Relaxed structures: MgZnO2

In MgZnO2, every O atom was replaced by S or Se. Each began in the structure of MgZnO2, and the atoms and the lattice relaxed within its symmetry.

MgZnO2 (Pmn21), relaxed in r2SCAN (our DFT code):
{"group": "Pmn2_1", "cell": {"a": 3.263, "b": 5.474, "c": 5.519}, "sites": [["Mg", "2a", 0, 0.4289, 0.3202], ["O", "2a", 0, 0.065, 0.3169], ["O", "2a", 0, 0.4396, 0.6793], ["Zn", "2a", 0, 0.0735, 0.6835]]}

MgZnO2 (Pmn21), relaxed in TPSS (VASP):
{"group": "Pmn2_1", "cell": {"a": 3.288, "b": 5.517, "c": 5.57}, "sites": [["Mg", "2a", 0, 0.4287, 0.3195], ["O", "2a", 0, 0.0657, 0.3179], ["O", "2a", 0, 0.4418, 0.6776], ["Zn", "2a", 0, 0.0747, 0.685]]}

MgZnO2 (Pmn21), relaxed in LDA (CP2K):
{"group": "Pmn2_1", "cell": {"a": 3.258, "b": 5.389, "c": 5.528}, "sites": [["Mg", "2a", 0, 0.4306, 0.3188], ["O", "2a", 0, 0.0588, 0.3213], ["O", "2a", 0, 0.4409, 0.6757], ["Zn", "2a", 0, 0.0721, 0.6842]]}

MgZnS2 (Pmn21), relaxed in r2SCAN (our DFT code):
{"group": "Pmn2_1", "cell": {"a": 3.94, "b": 6.817, "c": 6.534}, "sites": [["Mg", "2a", 0, 0.4264, 0.3327], ["S", "2a", 0, 0.0648, 0.2977], ["S", "2a", 0, 0.412, 0.7067], ["Zn", "2a", 0, 0.0674, 0.663]]}

MgZnS2 (Pmn21), relaxed in PBEsol (our DFT code):
{"group": "Pmn2_1", "cell": {"a": 3.922, "b": 6.835, "c": 6.445}, "sites": [["Mg", "2a", 0, 0.4282, 0.334], ["S", "2a", 0, 0.0684, 0.2931], ["S", "2a", 0, 0.4045, 0.713], ["Zn", "2a", 0, 0.0642, 0.6599]]}

MgZnSe2 (Pmn21), relaxed in r2SCAN (our DFT code):
{"group": "Pmn2_1", "cell": {"a": 4.136, "b": 7.196, "c": 6.798}, "sites": [["Mg", "2a", 0, 0.4322, 0.341], ["Se", "2a", 0, 0.0736, 0.2873], ["Se", "2a", 0, 0.4027, 0.7179], ["Zn", "2a", 0, 0.062, 0.6538]]}

MgZnSe2 (Pmn21), relaxed in PBEsol (our DFT code):
{"group": "Pmn2_1", "cell": {"a": 4.118, "b": 7.213, "c": 6.672}, "sites": [["Mg", "2a", 0, 0.4366, 0.3457], ["Se", "2a", 0, 0.0807, 0.2784], ["Se", "2a", 0, 0.3915, 0.7288], ["Zn", "2a", 0, 0.0565, 0.6471]]}

MgZnSe2 (Pmn21), relaxed in TPSS (VASP):
{"group": "Pmn2_1", "cell": {"a": 4.168, "b": 7.24, "c": 6.911}, "sites": [["Mg", "2a", 0, 0.4298, 0.3368], ["Se", "2a", 0, 0.07, 0.2943], ["Se", "2a", 0, 0.4082, 0.7102], ["Zn", "2a", 0, 0.0646, 0.6588]]}

MgZnSe2 (Pmn21), relaxed in MS1 (VASP) (doubtful: it relaxed to a cell whose proportions differ from the given one's by over 8%):
{"group": "Pmn2_1", "cell": {"a": 4.14, "b": 6.947, "c": 7.152}, "sites": [["Mg", "2a", 0, 0.4019, 0.3112], ["Se", "2a", 0, 0.0293, 0.3348], ["Se", "2a", 0, 0.4506, 0.6665], ["Zn", "2a", 0, 0.095, 0.6874]]}

MgZnSe2 (Pmn21), relaxed in LDA (CP2K):
{"group": "Pmn2_1", "cell": {"a": 4.097, "b": 7.17, "c": 6.59}, "sites": [["Mg", "2a", 0, 0.4399, 0.3499], ["Se", "2a", 0, 0.0843, 0.2732], ["Se", "2a", 0, 0.3844, 0.7353], ["Zn", "2a", 0, 0.0509, 0.6416]]}
